Relaxed structures: Ru15Rh

One point defect at a time was put into Ru15Rh: Ru vacancy (site 1 of 11); Rh-on-Ru antisite (site 11 of 11). The perfect cell has 48 atoms. Its lattice was held, and the atoms relaxed.

Ru15Rh (Amm2), relaxed in r2SCAN:
{"group": "Amm2", "cell": {"a": 2.704, "b": 8.525, "c": 18.748}, "sites": [["Rh", "2a", 0, 0, 0.0418], ["Ru", "2a", 0, 0, 0.291], ["Ru", "2a", 0, 0, 0.5417], ["Ru", "2a", 0, 0, 0.7921], ["Ru", "2b", 0.5, 0, 0.167], ["Ru", "2b", 0.5, 0, 0.4163], ["Ru", "2b", 0.5, 0, 0.6667], ["Ru", "2b", 0.5, 0, 0.9159], ["Ru", "4d", 0, 0.2484, 0.4582], ["Ru", "4d", 0, 0.2494, 0.7086], ["Ru", "4e", 0.5, 0.2469, 0.5836], ["Ru", "4e", 0.5, 0.2496, 0.3334]]}

Ru15Rh (Amm2), relaxed in PBEsol:
{"group": "Amm2", "cell": {"a": 2.691, "b": 8.494, "c": 18.66}, "sites": [["Rh", "2a", 0, 0, 0.0418], ["Ru", "2a", 0, 0, 0.2911], ["Ru", "2a", 0, 0, 0.5417], ["Ru", "2a", 0, 0, 0.792], ["Ru", "2b", 0.5, 0, 0.167], ["Ru", "2b", 0.5, 0, 0.4164], ["Ru", "2b", 0.5, 0, 0.6667], ["Ru", "2b", 0.5, 0, 0.916], ["Ru", "4d", 0, 0.2485, 0.4582], ["Ru", "4d", 0, 0.2495, 0.7085], ["Ru", "4e", 0.5, 0.2472, 0.5836], ["Ru", "4e", 0.5, 0.2497, 0.3334]]}

A neutral Ru vacancy (site 1 of 11) in Ru15Rh (Amm2), 48-atom cell, relaxed in r2SCAN:
47
Lattice="-8.1112 0 0 0 8.5248 0 0 4.2624 -9.374" pbc="T T T"
Rh -8.088 4.288 -8.569
Rh -5.431 4.288 -8.569
Rh -2.704 4.254 -8.6
Ru -8.085 8.516 -8.564
Ru -5.433 8.516 -8.564
Ru -2.704 8.527 -8.604
Ru -4.028 6.413 -7.807
Ru -1.379 6.413 -7.807
Ru -6.759 10.641 -7.811
Ru -4.061 10.627 -7.814
Ru -1.346 10.627 -7.814
Ru -6.759 4.26 -6.272
Ru -6.759 8.52 -6.289
Ru -4.063 8.529 -6.252
Ru -1.345 8.529 -6.252
Ru -4.061 4.258 -6.243
Ru -1.347 4.258 -6.243
Ru -8.106 6.4 -5.48
Ru -5.413 6.4 -5.48
Ru -2.704 6.401 -5.464
Ru -8.104 10.653 -5.469
Ru -5.414 10.653 -5.469
Ru -2.704 10.652 -5.463
Ru -8.107 4.265 -3.919
Ru -5.411 4.265 -3.919
Ru -2.704 4.251 -3.912
Ru -8.109 8.523 -3.897
Ru -5.41 8.523 -3.897
Ru -2.704 8.535 -3.894
Ru -6.759 2.134 -3.12
Ru -4.072 2.134 -3.101
Ru -1.336 2.134 -3.101
Ru -6.759 6.391 -3.119
Ru -4.072 6.39 -3.15
Ru -1.336 6.39 -3.15
Ru -4.055 4.264 -1.575
Ru -1.352 4.264 -1.575
Ru -6.759 8.528 -1.555
Ru -4.055 8.514 -1.581
Ru -1.352 8.514 -1.581
Ru -6.759 4.261 -1.547
Ru -5.407 2.147 -0.779
Ru -2.704 2.143 -0.789
Ru -0.001 2.147 -0.779
Ru -5.407 6.379 -0.771
Ru -2.704 6.375 -0.791
Ru -0.001 6.379 -0.771

A neutral Ru vacancy (site 1 of 11) in Ru15Rh (Amm2), 48-atom cell, relaxed in PBEsol:
47
Lattice="-8.0737 0 0 0 8.494 0 0 4.247 -9.3301" pbc="T T T"
Rh -2.691 4.24 -8.558
Ru -2.691 8.495 -8.562
Rh -8.051 4.27 -8.53
Rh -5.405 4.27 -8.53
Ru -8.049 8.485 -8.526
Ru -5.407 8.485 -8.526
Ru -4.013 6.388 -7.771
Ru -1.37 6.388 -7.771
Ru -6.728 10.604 -7.774
Ru -4.041 10.592 -7.778
Ru -1.341 10.592 -7.778
Ru -6.728 8.49 -6.257
Ru -6.728 4.247 -6.242
Ru -4.042 4.243 -6.215
Ru -1.34 4.243 -6.215
Ru -4.044 8.498 -6.223
Ru -1.339 8.498 -6.223
Ru -8.069 6.376 -5.455
Ru -5.387 6.376 -5.455
Ru -2.691 6.376 -5.439
Ru -8.067 10.615 -5.443
Ru -5.389 10.615 -5.443
Ru -2.691 10.614 -5.438
Ru -8.07 4.249 -3.9
Ru -5.386 4.249 -3.9
Ru -2.691 4.237 -3.893
Ru -8.071 8.492 -3.88
Ru -5.385 8.492 -3.88
Ru -2.691 8.503 -3.877
Ru -6.728 2.126 -3.106
Ru -4.052 2.125 -3.087
Ru -1.331 2.125 -3.087
Ru -6.728 6.368 -3.105
Ru -4.052 6.367 -3.133
Ru -1.331 6.367 -3.133
Ru -4.037 4.248 -1.566
Ru -1.345 4.248 -1.566
Ru -4.037 8.485 -1.571
Ru -1.345 8.485 -1.571
Ru -6.728 4.246 -1.541
Ru -6.728 8.497 -1.549
Ru -5.383 2.138 -0.773
Ru -2.691 2.133 -0.784
Ru 0.001 2.138 -0.773
Ru -5.381 6.357 -0.769
Ru -2.691 6.354 -0.787
Ru -0.001 6.357 -0.769

A neutral Rh-on-Ru antisite (site 11 of 11) in Ru15Rh (Amm2), 48-atom cell, relaxed in r2SCAN:
{"group": "Amm2", "cell": {"a": 8.111, "b": 8.525, "c": 18.748}, "sites": [["Rh", "2a", 0, 0, 0.0419], ["Rh", "2a", 0, 0, 0.5416], ["Rh", "4c", 0.3336, 0, 0.0418], ["Ru", "2a", 0, 0, 0.2909], ["Ru", "2a", 0, 0, 0.792], ["Ru", "2b", 0.5, 0, 0.167], ["Ru", "2b", 0.5, 0, 0.4164], ["Ru", "2b", 0.5, 0, "2/3"], ["Ru", "2b", 0.5, 0, 0.9162], ["Ru", "4c", 0.1666, 0, 0.9158], ["Ru", "4c", 0.1667, 0, 0.416], ["Ru", "4c", 0.1671, 0, 0.1671], ["Ru", "4c", 0.1674, 0, 0.6669], ["Ru", "4c", 0.3328, 0, 0.7918], ["Ru", "4c", 0.333, 0, 0.2912], ["Ru", "4c", 0.3353, 0, 0.5418], ["Ru", "4d", 0, 0.2494, 0.7084], ["Ru", "4d", 0, 0.2497, 0.4581], ["Ru", "4e", 0.5, 0.2472, 0.5837], ["Ru", "4e", 0.5, 0.2499, 0.3333], ["Ru", "8f", 0.1667, 0.2497, 0.3333], ["Ru", "8f", 0.1672, 0.2481, 0.5837], ["Ru", "8f", 0.3333, 0.2496, 0.7087], ["Ru", "8f", 0.3334, 0.2485, 0.4582]]}

A neutral Rh-on-Ru antisite (site 11 of 11) in Ru15Rh (Amm2), 48-atom cell, relaxed in PBEsol:
{"group": "Amm2", "cell": {"a": 8.074, "b": 8.494, "c": 18.66}, "sites": [["Rh", "2a", 0, 0, 0.0419], ["Rh", "2a", 0, 0, 0.5416], ["Rh", "4c", 0.3336, 0, 0.0418], ["Ru", "2a", 0, 0, 0.291], ["Ru", "2a", 0, 0, 0.792], ["Ru", "2b", 0.5, 0, 0.167], ["Ru", "2b", 0.5, 0, 0.4164], ["Ru", "2b", 0.5, 0, 0.6667], ["Ru", "2b", 0.5, 0, 0.9162], ["Ru", "4c", 0.1666, 0, 0.9158], ["Ru", "4c", 0.1667, 0, 0.4161], ["Ru", "4c", 0.167, 0, 0.1671], ["Ru", "4c", 0.1673, 0, 0.6669], ["Ru", "4c", 0.3329, 0, 0.7918], ["Ru", "4c", 0.333, 0, 0.2913], ["Ru", "4c", 0.3351, 0, 0.5418], ["Ru", "4d", 0, 0.2495, 0.7084], ["Ru", "4d", 0, 0.2497, 0.4581], ["Ru", "4e", 0.5, 0.2475, 0.5836], ["Ru", "4e", 0.5, 0.2499, 0.3333], ["Ru", "8f", 0.1667, 0.2497, 0.3333], ["Ru", "8f", 0.1672, 0.2483, 0.5837], ["Ru", "8f", 0.3333, 0.2497, 0.7086], ["Ru", "8f", 0.3334, 0.2487, 0.4582]]}
